Relaxed structures: ZrCuSiP

Films of ZrCuSiP with (100) faces were cut to different thicknesses. Each has the bulk's composition, and bare surfaces. Indices refer to the conventional cell of the ordered crystal (P4/nmm). The in-plane lattice was held at the bulk's, and all atoms relaxed.

The (100) surface of ZrCuSiP (P4/nmm), 3.6 Å film, relaxed in r2SCAN (VASP):
8
Lattice="3.5776 0 0 0 9.5107 0 0 0 14.7816" pbc="T T F"
P 0 3.811 6.04
Cu 1.789 5.155 6.462
Si 1.789 9.112 6.718
Zr 1.789 2.292 7.054
Zr 0 7.218 7.728
Si 0 0.398 8.063
Cu 0 4.356 8.32
P 1.789 5.699 8.742

The (100) surface of ZrCuSiP (P4/nmm), 5.3 Å film, relaxed in r2SCAN (VASP):
12
Lattice="3.5776 0 0 0 9.5107 0 0 0 16.5633" pbc="T T F"
P 0 3.318 6.47
Cu 1.789 4.714 6.515
Zr 0 7.212 6.618
Si 1.789 9.4 6.57
Zr 1.789 2.22 8.282
Cu 0 4.787 8.282
P 1.789 6.49 8.282
Si 0 9.473 8.282
Zr 0 7.212 9.945
Cu 1.789 4.714 10.048
Si 1.789 9.4 9.993
P 0 3.318 10.093

The (100) surface of ZrCuSiP (P4/nmm), 7.1 Å film, relaxed in r2SCAN (VASP):
16
Lattice="3.5776 0 0 0 9.5107 0 0 0 18.3449" pbc="T T F"
P 0 3.451 6.355
Cu 1.789 4.799 6.595
Si 1.789 9.379 6.573
Zr 0 7.274 6.737
Zr 1.789 2.239 8.086
Si 0 9.501 8.21
Cu 0 4.764 8.323
P 1.789 6.423 8.389
P 0 3.087 9.955
Cu 1.789 4.747 10.022
Si 1.789 0.01 10.135
Zr 0 7.272 10.259
Zr 1.789 2.236 11.608
Cu 0 4.711 11.75
Si 0 0.131 11.772
P 1.789 6.06 11.99
